Relaxed structures: Ge5Si3C6

Biaxial strain was applied to Ge5Si3C6 in the (001) plane. Positive strain is tensile. Indices refer to the conventional cell of the ordered crystal (Cm). The atoms and the rest of the lattice relaxed, so that the only stress is the imposed one.

Ge5Si3C6 (Cm), relaxed in PBEsol (GPAW):
{"group": "Cm", "cell": {"a": 23.757, "b": 3.234, "c": 4.75, "beta": 101.23}, "sites": [["C", "2a", 0.0081, 0.5, 0.3044], ["C", "2a", 0.0689, 0.5, 0.5115], ["C", "2a", 0.1287, 0.5, 0.4139], ["C", "2a", 0.2077, 0, 0.9918], ["C", "2a", 0.3723, 0.5, 0.8248], ["C", "2a", 0.4276, 0.5, 0.6964], ["Ge", "2a", 0.0686, 0, 0.761], ["Ge", "2a", 0.141, 0, 0.1822], ["Ge", "2a", 0.2004, 0.5, 0.7391], ["Ge", "2a", 0.2927, 0.5, 0.5648], ["Ge", "2a", 0.4951, 0.5, 0.0357], ["Si", "2a", 0.2822, 0, 0.2058], ["Si", "2a", 0.3675, 0, 0.0443], ["Si", "2a", 0.4393, 0, 0.4742]]}

Ge5Si3C6 (Cm), -2% biaxial strain in the (001) plane, relaxed in r2SCAN (VASP):
{"group": "Cm", "cell": {"a": 23.26, "b": 3.183, "c": 4.812, "beta": 101.09}, "sites": [["C", "2a", 0.0075, 0.5, 0.3031], ["C", "2a", 0.0692, 0.5, 0.5145], ["C", "2a", 0.1305, 0.5, 0.4145], ["C", "2a", 0.2082, 0, 0.9905], ["C", "2a", 0.3708, 0.5, 0.8246], ["C", "2a", 0.4276, 0.5, 0.6957], ["Ge", "2a", 0.0689, 0, 0.7624], ["Ge", "2a", 0.1411, 0, 0.1807], ["Ge", "2a", 0.2014, 0.5, 0.7408], ["Ge", "2a", 0.2923, 0.5, 0.5601], ["Ge", "2a", 0.4952, 0.5, 0.0354], ["Si", "2a", 0.2822, 0, 0.2111], ["Si", "2a", 0.367, 0, 0.0443], ["Si", "2a", 0.4383, 0, 0.4723]]}

Ge5Si3C6 (Cm), -2% biaxial strain in the (001) plane, relaxed in PBEsol (GPAW):
{"group": "Cm", "cell": {"a": 23.279, "b": 3.17, "c": 4.823, "beta": 101.12}, "sites": [["C", "2a", 0.0725, 0, 0.3043], ["C", "2a", 0.1285, 0, 0.1773], ["C", "2a", 0.2921, 0.5, 0.0089], ["C", "2a", 0.3704, 0, 0.5846], ["C", "2a", 0.4309, 0, 0.4887], ["C", "2a", 0.4918, 0, 0.6945], ["Ge", "2a", 0.0052, 0, 0.9632], ["Ge", "2a", 0.2078, 0, 0.4365], ["Ge", "2a", 0.2995, 0, 0.26], ["Ge", "2a", 0.3592, 0.5, 0.8182], ["Ge", "2a", 0.4314, 0.5, 0.2386], ["Si", "2a", 0.061, 0.5, 0.5263], ["Si", "2a", 0.1322, 0.5, 0.9559], ["Si", "2a", 0.2175, 0.5, 0.793]]}

Ge5Si3C6 (Cm), -1% biaxial strain in the (001) plane, relaxed in r2SCAN (VASP):
{"group": "Cm", "cell": {"a": 23.497, "b": 3.215, "c": 4.781, "beta": 101.16}, "sites": [["C", "2a", 0.0074, 0.5, 0.3026], ["C", "2a", 0.0691, 0.5, 0.5147], ["C", "2a", 0.1301, 0.5, 0.4139], ["C", "2a", 0.2081, 0, 0.9909], ["C", "2a", 0.3711, 0.5, 0.8256], ["C", "2a", 0.4276, 0.5, 0.6959], ["Ge", "2a", 0.0689, 0, 0.7623], ["Ge", "2a", 0.1411, 0, 0.1809], ["Ge", "2a", 0.2013, 0.5, 0.7407], ["Ge", "2a", 0.2924, 0.5, 0.5604], ["Ge", "2a", 0.4952, 0.5, 0.0349], ["Si", "2a", 0.2821, 0, 0.2104], ["Si", "2a", 0.3669, 0, 0.0443], ["Si", "2a", 0.4384, 0, 0.4725]]}

Ge5Si3C6 (Cm), -1% biaxial strain in the (001) plane, relaxed in PBEsol (GPAW):
{"group": "Cm", "cell": {"a": 23.516, "b": 3.202, "c": 4.787, "beta": 101.18}, "sites": [["C", "2a", 0.0082, 0.5, 0.3049], ["C", "2a", 0.069, 0.5, 0.5114], ["C", "2a", 0.1292, 0.5, 0.4146], ["C", "2a", 0.2078, 0, 0.9915], ["C", "2a", 0.3719, 0.5, 0.8238], ["C", "2a", 0.4275, 0.5, 0.696], ["Ge", "2a", 0.0686, 0, 0.7612], ["Ge", "2a", 0.1409, 0, 0.182], ["Ge", "2a", 0.2005, 0.5, 0.7398], ["Ge", "2a", 0.2924, 0.5, 0.5639], ["Ge", "2a", 0.4949, 0.5, 0.0362], ["Si", "2a", 0.2823, 0, 0.2066], ["Si", "2a", 0.3676, 0, 0.0442], ["Si", "2a", 0.4391, 0, 0.4739]]}

Ge5Si3C6 (Cm), +1% biaxial strain in the (001) plane, relaxed in r2SCAN (VASP):
{"group": "Cm", "cell": {"a": 23.972, "b": 3.28, "c": 4.713, "beta": 101.25}, "sites": [["C", "2a", 0.0073, 0.5, 0.3017], ["C", "2a", 0.069, 0.5, 0.5153], ["C", "2a", 0.1295, 0.5, 0.4131], ["C", "2a", 0.2082, 0, 0.9919], ["C", "2a", 0.3716, 0.5, 0.8267], ["C", "2a", 0.4276, 0.5, 0.6965], ["Ge", "2a", 0.0688, 0, 0.7622], ["Ge", "2a", 0.1414, 0, 0.1812], ["Ge", "2a", 0.2015, 0.5, 0.7401], ["Ge", "2a", 0.2927, 0.5, 0.5589], ["Ge", "2a", 0.4953, 0.5, 0.0338], ["Si", "2a", 0.282, 0, 0.2118], ["Si", "2a", 0.3664, 0, 0.0441], ["Si", "2a", 0.4386, 0, 0.4726]]}

Ge5Si3C6 (Cm), +1% biaxial strain in the (001) plane, relaxed in PBEsol (GPAW):
{"group": "Cm", "cell": {"a": 23.991, "b": 3.267, "c": 4.711, "beta": 101.23}, "sites": [["C", "2a", 0.0081, 0.5, 0.3042], ["C", "2a", 0.0687, 0.5, 0.5117], ["C", "2a", 0.1283, 0.5, 0.4134], ["C", "2a", 0.2076, 0, 0.9922], ["C", "2a", 0.3727, 0.5, 0.8256], ["C", "2a", 0.4276, 0.5, 0.6967], ["Ge", "2a", 0.0686, 0, 0.761], ["Ge", "2a", 0.141, 0, 0.1824], ["Ge", "2a", 0.2002, 0.5, 0.7385], ["Ge", "2a", 0.2929, 0.5, 0.5654], ["Ge", "2a", 0.4951, 0.5, 0.0354], ["Si", "2a", 0.2821, 0, 0.205], ["Si", "2a", 0.3675, 0, 0.0443], ["Si", "2a", 0.4395, 0, 0.4743]]}

Ge5Si3C6 (Cm), +2% biaxial strain in the (001) plane, relaxed in r2SCAN (VASP):
{"group": "Cm", "cell": {"a": 24.191, "b": 3.313, "c": 4.681, "beta": 101.04}, "sites": [["C", "2a", 0.0073, 0.5, 0.713], ["C", "2a", 0.0689, 0.5, 0.622], ["C", "2a", 0.1293, 0.5, 0.8456], ["C", "2a", 0.2082, 0, 0.4238], ["C", "2a", 0.3718, 0.5, 0.9168], ["C", "2a", 0.4275, 0.5, 0.1586], ["Ge", "2a", 0.0688, 0, 0.3753], ["Ge", "2a", 0.1414, 0, 0.1015], ["Ge", "2a", 0.2015, 0.5, 0.6628], ["Ge", "2a", 0.2929, 0.5, 0.0281], ["Ge", "2a", 0.4953, 0.5, 0.9573], ["Si", "2a", 0.2819, 0, 0.3515], ["Si", "2a", 0.3663, 0, 0.6887], ["Si", "2a", 0.4387, 0, 0.4049]]}

Ge5Si3C6 (Cm), +2% biaxial strain in the (001) plane, relaxed in PBEsol (GPAW):
{"group": "Cm", "cell": {"a": 24.215, "b": 3.299, "c": 4.675, "beta": 101.04}, "sites": [["C", "2a", 0.0081, 0.5, 0.712], ["C", "2a", 0.0686, 0.5, 0.6252], ["C", "2a", 0.1279, 0.5, 0.8427], ["C", "2a", 0.2076, 0, 0.4224], ["C", "2a", 0.3731, 0.5, 0.9202], ["C", "2a", 0.4277, 0.5, 0.1587], ["Ge", "2a", 0.0685, 0, 0.376], ["Ge", "2a", 0.141, 0, 0.0993], ["Ge", "2a", 0.2001, 0.5, 0.662], ["Ge", "2a", 0.2931, 0.5, 0.0205], ["Ge", "2a", 0.4952, 0.5, 0.9551], ["Si", "2a", 0.282, 0, 0.3601], ["Si", "2a", 0.3674, 0, 0.6908], ["Si", "2a", 0.4396, 0, 0.4049]]}

Ge5Si3C6 (Cm), +2% biaxial strain in the (001) plane, other dimensions held, relaxed in r2SCAN (VASP):
{"group": "Cm", "cell": {"a": 24.188, "b": 3.313, "c": 4.749, "beta": 101.19}, "sites": [["C", "2a", 0.0074, 0.5, 0.7128], ["C", "2a", 0.069, 0.5, 0.6227], ["C", "2a", 0.1293, 0.5, 0.8456], ["C", "2a", 0.2082, 0, 0.4238], ["C", "2a", 0.3718, 0.5, 0.9169], ["C", "2a", 0.4275, 0.5, 0.1579], ["Ge", "2a", 0.0689, 0, 0.3759], ["Ge", "2a", 0.1414, 0, 0.1014], ["Ge", "2a", 0.2015, 0.5, 0.6619], ["Ge", "2a", 0.2928, 0.5, 0.0288], ["Ge", "2a", 0.4954, 0.5, 0.9573], ["Si", "2a", 0.282, 0, 0.3511], ["Si", "2a", 0.3663, 0, 0.6894], ["Si", "2a", 0.4386, 0, 0.4045]]}

Ge5Si3C6 (Cm), +2% biaxial strain in the (001) plane, other dimensions held, relaxed in PBEsol (GPAW):
{"group": "Cm", "cell": {"a": 24.207, "b": 3.299, "c": 4.754, "beta": 101.19}, "sites": [["C", "2a", 0.0081, 0.5, 0.7118], ["C", "2a", 0.0687, 0.5, 0.626], ["C", "2a", 0.128, 0.5, 0.8428], ["C", "2a", 0.2076, 0, 0.4223], ["C", "2a", 0.373, 0.5, 0.9203], ["C", "2a", 0.4276, 0.5, 0.1577], ["Ge", "2a", 0.0686, 0, 0.3769], ["Ge", "2a", 0.1409, 0, 0.0993], ["Ge", "2a", 0.2001, 0.5, 0.6607], ["Ge", "2a", 0.293, 0.5, 0.0219], ["Ge", "2a", 0.4953, 0.5, 0.9553], ["Si", "2a", 0.2821, 0, 0.3591], ["Si", "2a", 0.3674, 0, 0.6916], ["Si", "2a", 0.4395, 0, 0.4044]]}
